Orthorhombic VPtPd from first principles

This crystal was built from VPtNi (Imm2; itself made from VNi2 by substitution) by replacing Ni by Pd.

The DFT code relaxed the cell in PBE, with the DFT code's soft PAW datasets, plane waves to 420 eV, Gaussian smearing of 0.1 eV. A copy was also relaxed with the machine-learned potential PET-OMat-S.

Computing times, on virtual CPUs of a shared Intel Xeon (Granite Rapids) server
Method | k-points | One run
PBE | 15×15×15 | 2.4 min on 1 CPU
r2SCAN | 15×15×15 | 1.8 min on 1 CPU
PET-OMat-S | n/a | 1 s on 1 CPU
One run is the wall time to compute the 3-atom cell from scratch, at fixed geometry with those k-points, plus any analysis of its bands, orbitals and charges, which differs between methods.

The density of states is a broadened average over interpolated bands, and can be 20% or more from the value at the Fermi level itself. The Fermi velocity is from interpolated bands, which at times puts it 10 to 20% too low.

The crystal is orthorhombic (Imm2). Its primitive cell in POSCAR format:
VPtPd
1.0
-2.7445 0 0
0 3.8053 0
1.3722 -1.9026 -4.1855
V Pd Pt
1 1 1
Direct
0.0031 0.0031 0.0062
0.3373 0.3373 0.6746
0.6596 0.6596 0.3192

Property | PBE | PET-OMat-S
Formation energy (eV/atom) | −0.441 | −0.440
Volume per atom (Å³) | 14.57 | 14.56
Bulk modulus (GPa) | n/a | 205
Density of states at E_F (states/eV per atom) | 0.78 | n/a
Mean Fermi velocity (10⁵ m/s) | 4.1 | n/a

It has no band gap in PBE.

At 0 K, PET-OMat-S finds no imaginary vibration in a supercell of 48 atoms.